Relaxed structures: Mn3O2F4

In Mn3O2F4, every Mn atom was replaced by V, Fe, Co or Ni. Each began in the structure of Mn3O2F4, and the atoms and the lattice relaxed within its symmetry.

Mn3O2F4 (Pmn21), spin-polarized, relaxed in PBE (VASP):
{"group": "Pmn2_1", "cell": {"a": 9.646, "b": 4.735, "c": 4.668}, "sites": [["F", "2a", 0, 0.5137, 0.1899], ["F", "2a", 0, 0.9058, 0.8154], ["F", "4b", 0.1575, 0.0194, 0.2936], ["Mn", "2a", 0, 0.2484, 0.5327], ["Mn", "4b", 0.1749, 0.7089, 0.9962], ["O", "4b", 0.168, 0.4381, 0.6914]]}

Fe3O2F4 (Pmn21), spin-polarized, not the ground state, unstable to distortion according to a learned potential, relaxed in PBE (VASP):
{"group": "Pmn2_1", "cell": {"a": 9.306, "b": 4.806, "c": 4.805}, "sites": [["F", "2a", 0, 0.5505, 0.1977], ["F", "2a", 0, 0.9362, 0.8089], ["F", "4b", 0.1626, 0.0457, 0.2979], ["Fe", "2a", 0, 0.2646, 0.5286], ["Fe", "4b", 0.1784, 0.718, 0.9849], ["O", "4b", 0.1642, 0.4401, 0.6998]]}

Co3O2F4 (Pmn21), spin-polarized, not the ground state, relaxed in PBE (VASP):
{"group": "Pmn2_1", "cell": {"a": 9.326, "b": 4.542, "c": 4.484}, "sites": [["Co", "2a", 0, 0.2578, 0.5397], ["Co", "4b", 0.1752, 0.7096, 0.9929], ["F", "2a", 0, 0.5152, 0.1958], ["F", "2a", 0, 0.9115, 0.8088], ["F", "4b", 0.1625, 0.0222, 0.2911], ["O", "4b", 0.1703, 0.4443, 0.694]]}

V3O2F4 (Pmn21), held on the lattice of Mn3O2F4, spin-polarized, relaxed in PBE (VASP):
{"group": "Pmn2_1", "cell": {"a": 9.642, "b": 4.736, "c": 4.669}, "sites": [["F", "2a", 0, 0.5448, 0.1952], ["F", "2a", 0, 0.9369, 0.8116], ["F", "4b", 0.1644, 0.05, 0.2993], ["O", "4b", 0.165, 0.4427, 0.6914], ["V", "2a", 0, 0.2682, 0.5312], ["V", "4b", 0.1766, 0.7153, 0.9904]]}
